Relaxed structures: KScNb2O6

In KScNb2O6, every Nb atom was replaced by Ti, Zr or Sn. Each began in the structure of KScNb2O6, and the atoms and the lattice relaxed within its symmetry.

KScNb2O6 (P4/mmm), unstable to distortion according to a learned potential, relaxed in PBEsol (our DFT code):
{"group": "P4/mmm", "cell": {"a": 3.978, "c": 7.866}, "sites": [["K", "1c", 0.5, 0.5, 0], ["Nb", "2g", 0, 0, 0.2539], ["O", "1a", 0, 0, 0], ["O", "1b", 0, 0, 0.5], ["O", "4i", 0, 0.5, 0.2761], ["Sc", "1d", 0.5, 0.5, 0.5]]}

KScTi2O6 (P4/mmm), unstable to distortion according to a learned potential, relaxed in r2SCAN (our DFT code):
{"group": "P4/mmm", "cell": {"a": 3.844, "c": 7.617}, "sites": [["K", "1c", 0.5, 0.5, 0], ["O", "1a", 0, 0, 0], ["O", "1b", 0, 0, 0.5], ["O", "4i", 0, 0.5, 0.2882], ["Sc", "1d", 0.5, 0.5, 0.5], ["Ti", "2g", 0, 0, 0.2528]]}

KScTi2O6 (P4/mmm), unstable to distortion according to a learned potential, relaxed in PBEsol (our DFT code):
{"group": "P4/mmm", "cell": {"a": 3.83, "c": 7.605}, "sites": [["K", "1c", 0.5, 0.5, 0], ["O", "1a", 0, 0, 0], ["O", "1b", 0, 0, 0.5], ["O", "4i", 0, 0.5, 0.2885], ["Sc", "1d", 0.5, 0.5, 0.5], ["Ti", "2g", 0, 0, 0.2528]]}

KScZr2O6 (P4/mmm), unstable to distortion according to a learned potential, relaxed in r2SCAN (our DFT code):
{"group": "P4/mmm", "cell": {"a": 4.054, "c": 8.209}, "sites": [["K", "1c", 0.5, 0.5, 0], ["O", "1a", 0, 0, 0], ["O", "1b", 0, 0, 0.5], ["O", "4i", 0, 0.5, 0.3001], ["Sc", "1d", 0.5, 0.5, 0.5], ["Zr", "2g", 0, 0, 0.2551]]}

KScSn2O6 (P4/mmm), unstable to distortion according to a learned potential, relaxed in r2SCAN (our DFT code):
{"group": "P4/mmm", "cell": {"a": 3.984, "c": 8.014}, "sites": [["K", "1c", 0.5, 0.5, 0], ["O", "1a", 0, 0, 0], ["O", "1b", 0, 0, 0.5], ["O", "4i", 0, 0.5, 0.2956], ["Sc", "1d", 0.5, 0.5, 0.5], ["Sn", "2g", 0, 0, 0.2515]]}

KScTi2O6 (P4/mmm), held on the lattice of KScNb2O6, relaxed in r2SCAN (our DFT code):
{"group": "P4/mmm", "cell": {"a": 3.994, "c": 7.887}, "sites": [["K", "1c", 0.5, 0.5, 0], ["O", "1a", 0, 0, 0], ["O", "1b", 0, 0, 0.5], ["O", "4i", 0, 0.5, 0.2915], ["Sc", "1d", 0.5, 0.5, 0.5], ["Ti", "2g", 0, 0, 0.2572]]}

KScTi2O6 (P4/mmm), held on the lattice of KScNb2O6, relaxed in PBE (VASP):
{"group": "P4/mmm", "cell": {"a": 4.019, "c": 7.936}, "sites": [["K", "1c", 0.5, 0.5, 0], ["O", "1a", 0, 0, 0], ["O", "1b", 0, 0, 0.5], ["O", "4i", 0, 0.5, 0.2911], ["Sc", "1d", 0.5, 0.5, 0.5], ["Ti", "2g", 0, 0, 0.2572]]}

KScTi2O6 (P4/mmm), held on the lattice of KScNb2O6, relaxed in PBEsol (our DFT code):
{"group": "P4/mmm", "cell": {"a": 3.978, "c": 7.867}, "sites": [["K", "1c", 0.5, 0.5, 0], ["O", "1a", 0, 0, 0], ["O", "1b", 0, 0, 0.5], ["O", "4i", 0, 0.5, 0.2915], ["Sc", "1d", 0.5, 0.5, 0.5], ["Ti", "2g", 0, 0, 0.2572]]}
